Relaxed structures: TiTa2Ge6

Films of TiTa2Ge6 with (001) faces were cut to different thicknesses. Each has the bulk's composition, and bare surfaces. Indices refer to the conventional cell of the ordered crystal (C222). On the hexagonal axes of the simpler crystal in which Ti and Ta aren't told apart, (001) is of the type {0001}. The in-plane lattice was held at the bulk's, and all atoms relaxed.

The (001) surface of TiTa2Ge6 (C222), 6.7 Å film, relaxed in r2SCAN:
9
Lattice="4.9471 -0.0001 0 -2.463 4.2783 0 0 0 17.5135" pbc="T T F"
Ge 0.06 1.3 6.333
Ge 2.424 2.978 6.333
Ta 2.474 0 6.656
Ti 0 0 8.757
Ge 2.531 1.457 8.757
Ge -0.047 2.821 8.757
Ta 1.242 2.139 10.857
Ge 3.792 0.601 11.18
Ge -1.308 3.677 11.18

The (001) surface of TiTa2Ge6 (C222), 6.7 Å film, relaxed in PBEsol:
9
Lattice="4.9154 -0.0001 0 -2.4472 4.2509 0 0 0 17.5135" pbc="T T F"
Ge 0.037 1.332 6.369
Ge 2.431 2.919 6.369
Ta 2.458 0 6.647
Ti 0 0 8.757
Ge 2.508 1.444 8.757
Ge -0.04 2.807 8.757
Ta 1.234 2.125 10.866
Ge 3.745 0.637 11.145
Ge -1.277 3.614 11.145

The (001) surface of TiTa2Ge6 (C222), 13.5 Å film, relaxed in r2SCAN:
18
Lattice="4.9471 -0.0001 0 -2.463 4.2783 0 0 0 24.2619" pbc="T T F"
Ge 0.088 1.289 6.314
Ge 2.396 2.989 6.314
Ta 2.474 0 6.617
Ge 2.526 1.481 8.706
Ge -0.042 2.797 8.706
Ti 0 0 8.786
Ge 3.708 0.719 10.981
Ta 1.242 2.139 11.004
Ge -1.224 3.559 10.981
Ta 2.474 0 13.258
Ge 0 1.432 13.281
Ge 2.484 2.846 13.281
Ti 0 0 15.476
Ge 2.549 1.44 15.556
Ge -0.065 2.838 15.556
Ta 1.242 2.139 17.645
Ge 3.788 0.571 17.948
Ge -1.304 3.708 17.948

The (001) surface of TiTa2Ge6 (C222), 13.5 Å film, relaxed in PBEsol:
18
Lattice="4.9154 -0.0001 0 -2.4472 4.2509 0 0 0 24.2619" pbc="T T F"
Ge 0.065 1.327 6.358
Ge 2.403 2.924 6.358
Ta 2.458 0 6.617
Ge 2.5 1.466 8.719
Ge -0.031 2.785 8.719
Ti 0 0 8.778
Ge 3.688 0.712 10.981
Ta 1.234 2.125 11.008
Ge -1.22 3.539 10.981
Ta 2.458 0 13.254
Ge 0.001 1.419 13.281
Ge 2.467 2.832 13.281
Ti 0 0 15.484
Ge 2.523 1.425 15.543
Ge -0.055 2.825 15.543
Ta 1.234 2.125 17.645
Ge 3.735 0.61 17.904
Ge -1.267 3.641 17.904

The (001) surface of TiTa2Ge6 (C222), 20.2 Å film, relaxed in r2SCAN:
27
Lattice="4.9471 -0.0001 0 -2.463 4.2783 0 0 0 31.0104" pbc="T T F"
Ge 0.087 1.29 6.309
Ge 2.397 2.989 6.309
Ta 2.474 0 6.618
Ge 2.525 1.491 8.696
Ge -0.04 2.787 8.696
Ti 0 0 8.783
Ge 3.702 0.721 10.969
Ta 1.242 2.139 11.004
Ge -1.218 3.557 10.969
Ta 2.474 0 13.249
Ge -0.015 1.417 13.259
Ge 2.499 2.862 13.259
Ti 0 0 15.505
Ge 2.521 1.451 15.505
Ge -0.037 2.827 15.505
Ge 3.73 0.724 17.751
Ta 1.242 2.139 17.761
Ge -1.246 3.554 17.751
Ta 2.474 0 20.006
Ge 0.001 1.439 20.041
Ge 2.483 2.839 20.041
Ti 0 0 22.228
Ge 2.557 1.435 22.314
Ge -0.073 2.844 22.314
Ta 1.242 2.139 24.393
Ge 3.788 0.572 24.701
Ge -1.304 3.706 24.701

The (001) surface of TiTa2Ge6 (C222), 20.2 Å film, relaxed in PBEsol:
27
Lattice="4.9154 -0.0001 0 -2.4472 4.2509 0 0 0 31.0104" pbc="T T F"
Ge 0.059 1.322 6.36
Ge 2.409 2.929 6.36
Ta 2.458 0 6.624
Ge 2.498 1.472 8.718
Ge -0.03 2.778 8.718
Ti 0 0 8.787
Ge 3.683 0.713 10.977
Ta 1.234 2.125 11.016
Ge -1.214 3.537 10.977
Ta 2.458 0 13.253
Ge -0.013 1.406 13.267
Ge 2.481 2.845 13.267
Ti 0 0 15.505
Ge 2.497 1.438 15.505
Ge -0.029 2.813 15.505
Ge 3.706 0.717 17.744
Ge -1.238 3.534 17.744
Ta 1.234 2.125 17.757
Ta 2.458 0 19.995
Ge 0.002 1.424 20.033
Ge 2.466 2.826 20.033
Ti 0 0 22.223
Ge 2.528 1.421 22.293
Ge -0.06 2.83 22.293
Ta 1.234 2.125 24.386
Ge 3.743 0.613 24.65
Ge -1.274 3.638 24.65
